Relaxed structures: Pt3PdGe2Si2

One point defect at a time was put into Pt3PdGe2Si2: Ge vacancy (next to 1 Pd, 5 Pt and 2 Si); Ge-on-Pd antisite. The perfect cell has 32 atoms. Its lattice was held, and the atoms relaxed.

A neutral Ge vacancy (next to 1 Pd, 5 Pt and 2 Si) in Pt3PdGe2Si2 (Pm), 32-atom cell, relaxed in PBEsol:
31
Lattice="-5.6992 0 6.0244 5.706 0 6.0309 5.7026 7.1967 0.0032" pbc="T T T"
Pt 2.814 1.846 1.847
Pt 2.774 5.491 1.849
Si 1.013 0 2.435
Si 1.095 3.631 2.483
Ge -1.058 1.79 3.482
Ge 4.645 5.407 3.485
Ge 4.614 1.765 3.567
Pt 2.729 0 4.119
Pt -2.911 0 4.199
Pt 2.781 3.593 4.208
Pd 0.034 0 4.871
Pd 0.048 3.601 4.859
Pd 5.75 3.596 4.863
Si 1.805 5.4 5.53
Si 1.912 1.715 5.564
Si 7.615 5.481 5.567
Ge -1.798 0 6.536
Ge 3.91 3.522 6.546
Ge -1.793 3.675 6.543
Pt 0.071 1.801 7.169
Pt 5.764 1.847 7.195
Pt 0.062 5.35 7.192
Pt 5.774 5.395 7.172
Pt 2.778 1.706 7.877
Pt 2.818 5.351 7.875
Si 1.04 0 8.541
Si 1.098 3.566 8.51
Ge 4.618 5.432 9.595
Pt 2.784 3.603 10.236
Pd 0.025 0 10.919
Si 1.809 1.797 11.557

A neutral Ge-on-Pd antisite in Pt3PdGe2Si2 (Pm), 32-atom cell, relaxed in PBEsol:
32
Lattice="-5.6992 0 6.0244 5.706 0 6.0309 5.7026 7.1967 0.0032" pbc="T T T"
Pt 2.79 1.787 1.875
Pt 2.744 5.348 1.904
Si 1.024 0 2.498
Si 1.022 3.584 2.516
Ge -1.063 1.816 3.497
Ge 4.668 1.764 3.524
Ge 4.64 5.38 3.5
Pt -3.005 0 4.197
Pt 2.723 0 4.222
Pt 2.81 3.539 4.186
Pd 0.003 0 4.85
Pd 0.085 3.594 4.855
Pd 5.787 3.602 4.859
Si 1.799 1.797 5.533
Si 7.501 5.4 5.536
Si 1.935 5.292 5.563
Ge -1.802 0 6.521
Ge -1.768 3.626 6.533
Ge 3.935 3.571 6.536
Ge 3.808 0 6.571
Pt 0.035 1.824 7.145
Pt 0.09 5.404 7.148
Pt 5.737 5.373 7.148
Pt 5.793 1.792 7.151
Pt 2.747 1.849 7.932
Pt 2.793 5.409 7.903
Si 1.104 0 8.367
Si 1.025 3.613 8.543
Ge 4.672 5.432 9.551
Pt 2.813 3.658 10.213
Ge 0.158 0 10.956
Si 1.938 1.904 11.591
